Trigonal Cs2Mn3CoF12 from first principles

The starting structure is that of Cs2Cu3SnF12 (R-3m), with Sn replaced by Co, and Cu replaced by Mn.

VASP relaxed the atoms and the lattice in PBE+U, with PBE PAW potentials (F, Mn_pv, Co, Cs_sv), a 520 eV cutoff, Gaussian smearing of 0.05 eV, U = 3.9 eV on Mn d, U = 3.32 eV on Co d and 4×4×4 k-points along the computed cell's own vectors. r2SCAN was run once at that geometry, with no U, from the same starting spins. The spins are collinear and spin–orbit coupling is left out, so no moment has an orbital part. An atom's moment is the part within a sphere round it, so the atoms' moments needn't add up to the cell's. In a test, such moments on V to Ni lay typically 0.2 to 0.4 μB from measured ordered moments. In a test, a search of spin orders like the one below ended with antiparallel spins for three in four known antiferromagnets, and with parallel ones for seven in eight ferromagnets.

Computing times, on virtual CPUs of a shared server
Method | k-points | Work | Runs | Total CPU time
PBE+U (VASP) | 4×4×4 | 1 cell of 18 atoms, relaxed | 24 | 18 h
r2SCAN (VASP) | 4×4×4 | 1 cell of 18 atoms, fixed geometry | 1 | 1.8 h
A total includes any relaxation, mostly from another method's geometry, and further runs for band edges, spin states, other properties or references, whose cells and meshes can differ.

A machine-learned potential finds that the relaxed structure, once disturbed, distorts and gains about 8 meV per atom or more. The PBE+U formation energy is against the pure elements, each relaxed by the same method but with no U on Mn or Co. It includes the fitted corrections of Wang et al. (2021) that the Materials Project uses: −0.462 eV for each F, −1.668 eV for each Mn and −1.638 eV for each Co. In a test on known compounds, such values lay typically 0.05 eV per atom from measured enthalpies, and over 0.18 in one case of ten. It doesn't show whether the crystal is stable against other compounds.

The crystal is trigonal, R-3m (No. 166, hexagonal axes), with a = 7.554 Å, c = 18.595 Å. These and the sites are of the conventional cell, and the computed one has 18 atoms.

Element | Site | Position | Spin moment in PBE+U (μB) | Spin moment in r2SCAN (μB)
F | 18h | 0.4114, 0.2057, 0.0247 | 0.00 | 0.03
F | 18h | 0.0847, 0.5424, 0.1093 | −0.07 | −0.06
Mn | 9e | 0, 1/2, 0 | 4.41 | 4.28
Co | 3b | 0, 0, 1/2 | −3.19 | −3.10
Cs | 6c | 0, 0, 0.1280 | 0.00 | 0.00

Net spin moment of the 18-atom cell: PBE+U gives 10.00 μB, r2SCAN gives 10.00 μB
Formation energy: PBE+U gives −2.860 eV/atom
Volume: PBE+U gives 17.02 Å³ per atom

In PBE+U the state given has antiparallel spins that don't cancel, and a gap at the computed k-points. Its spins started with sizes of 5 μB on Mn and 4 μB on Co. The crystal was first relaxed from a start with parallel spins, and two other patterns of signs were then tried at that geometry. The lower lay 68 meV per atom of Co or Mn below the first state, so it was relaxed in its turn and is the one given. The first had parallel spins, with a net moment of 18.00 μB for this cell. An order that wasn't tried may lie lower. The same was done from low starting moments on Co, which ended 28 meV per atom higher, with up to 0.2 μB on Co. The relaxation kept the symmetry of the atoms and their starting spins. Any distortions of under 0.02 Å were then averaged out.